Relaxed structures: TiCo2Al2

Films of TiCo2Al2 were cut with (100) or (110) faces. Each has the bulk's composition, and bare surfaces. The in-plane lattice was held at the bulk's, and all atoms relaxed.

TiCo2Al2 (I4mm), relaxed in r2SCAN:
{"group": "I4mm", "cell": {"a": 2.805, "c": 15.946}, "sites": [["Al", "2a", 0, 0, 0.0174], ["Al", "2a", 0, 0, 0.1975], ["Co", "2a", 0, 0, 0.6074], ["Co", "2a", 0, 0, 0.7896], ["Ti", "2a", 0, 0, 0.3882]]}

The (100) surface of TiCo2Al2 (I4mm), 11.2 Å film, spin-polarized, relaxed in r2SCAN:
40
Lattice="2.8056 0 0 0 15.9414 0 0 0 22.8162" pbc="T T F"
Co 1.403 13.877 6.336
Ti 1.403 1.776 6.51
Al 1.403 4.891 6.505
Al 1.403 7.91 6.458
Co 1.403 11.363 6.479
Co 0 6.424 7.726
Al 0 15.483 7.706
Co 0 3.427 7.757
Ti 0 9.841 7.794
Al 0 12.716 7.99
Ti 1.403 1.726 9.111
Al 1.403 4.9 9.228
Al 1.403 7.773 9.265
Co 1.403 14.206 9.313
Co 1.403 11.217 9.381
Co 0 3.323 10.578
Co 0 6.339 10.661
Al 0 15.64 10.65
Ti 0 9.745 10.827
Al 0 12.78 10.789
Ti 1.403 1.774 11.989
Al 1.403 4.809 12.027
Al 1.403 7.669 12.166
Co 1.403 11.293 12.238
Co 1.403 14.309 12.155
Co 0 3.247 13.435
Co 0 6.235 13.503
Al 0 12.871 13.588
Al 0 15.743 13.551
Ti 0 9.697 13.706
Al 1.403 4.746 14.826
Ti 1.403 1.87 15.023
Al 1.403 7.512 15.11
Co 1.403 11.397 15.059
Co 1.403 14.395 15.09
Co 0 3.393 16.337
Ti 0 9.747 16.306
Al 0 12.861 16.311
Al 0 15.881 16.358
Co 0 5.907 16.48

The (100) surface of TiCo2Al2 (I4mm), 11.2 Å film, spin-polarized, relaxed in PBEsol:
40
Lattice="2.8059 0 0 0 15.8229 0 0 0 22.8162" pbc="T T F"
Al 1.403 4.889 6.521
Al 1.403 7.94 6.493
Co 1.403 13.797 6.49
Ti 1.403 1.814 6.591
Co 1.403 11.038 6.693
Co 0 6.406 7.742
Al 0 15.392 7.724
Co 0 3.412 7.789
Ti 0 9.743 7.976
Al 0 12.575 7.968
Ti 1.403 1.695 9.155
Al 1.403 4.885 9.232
Al 1.403 7.707 9.335
Co 1.403 14.067 9.315
Co 1.403 11.163 9.478
Co 0 3.36 10.563
Al 0 15.522 10.628
Co 0 6.272 10.682
Al 0 12.69 10.792
Ti 0 9.686 10.892
Ti 1.403 1.775 11.924
Al 1.403 4.778 12.024
Co 1.403 14.183 12.134
Al 1.403 7.611 12.188
Co 1.403 11.271 12.253
Co 0 3.252 13.338
Co 0 6.155 13.501
Al 0 15.618 13.481
Al 0 12.796 13.584
Ti 0 9.606 13.661
Ti 1.403 1.831 14.841
Al 1.403 4.664 14.848
Co 1.403 11.323 15.028
Al 1.403 7.481 15.092
Co 1.403 14.317 15.074
Co 0 3.127 16.123
Ti 0 9.726 16.225
Al 0 0.029 16.323
Co 0 5.885 16.326
Al 0 12.8 16.296

The (110) surface of TiCo2Al2 (I4mm), 11.9 Å film, relaxed in r2SCAN:
30
Lattice="3.9677 0 0 -1.9839 7.9707 0 0 0 22.9158" pbc="T T F"
Al 1.984 0.367 6.415
Al 1.984 3.164 6.356
Ti 1.984 5.993 6.424
Co 0 1.766 6.587
Co 0 4.595 6.666
Al 0 0.286 8.435
Ti 0 6.229 8.412
Co 1.984 1.721 8.504
Al 0 3.146 8.527
Co 1.984 4.638 8.492
Al 1.984 0.265 10.445
Ti 1.984 6.182 10.419
Co 0 1.687 10.479
Al 1.984 3.15 10.476
Co 0 4.635 10.484
Co 1.984 1.687 12.437
Al 0 3.15 12.44
Co 1.984 4.635 12.432
Al 0 0.265 12.471
Ti 0 6.182 12.497
Co 0 1.721 14.412
Al 1.984 3.146 14.389
Co 0 4.638 14.424
Al 1.984 0.286 14.481
Ti 1.984 6.229 14.504
Co 1.984 1.766 16.329
Co 1.984 4.595 16.25
Al 0 0.367 16.501
Ti 0 5.993 16.492
Al 0 3.164 16.56

The (110) surface of TiCo2Al2 (I4mm), 11.9 Å film, relaxed in PBEsol:
30
Lattice="3.9682 0 0 -1.9841 7.9115 0 0 0 22.9158" pbc="T T F"
Al 1.984 3.136 6.346
Al 1.984 0.348 6.411
Ti 1.984 5.955 6.437
Co 0 1.752 6.594
Co 0 4.565 6.664
Al 0 0.271 8.439
Ti 0 6.185 8.412
Co 1.984 1.705 8.505
Al 0 3.127 8.533
Co 1.984 4.622 8.483
Al 1.984 0.25 10.445
Ti 1.984 6.131 10.42
Co 0 1.671 10.481
Al 1.984 3.13 10.476
Co 0 4.62 10.485
Co 1.984 1.671 12.435
Al 0 3.13 12.44
Co 1.984 4.62 12.431
Al 0 0.25 12.471
Ti 0 6.131 12.495
Co 0 1.705 14.411
Al 1.984 3.127 14.382
Co 0 4.622 14.433
Al 1.984 0.271 14.477
Ti 1.984 6.185 14.503
Co 1.984 1.752 16.322
Co 1.984 4.565 16.252
Al 0 0.348 16.505
Ti 0 5.955 16.478
Al 0 3.136 16.57
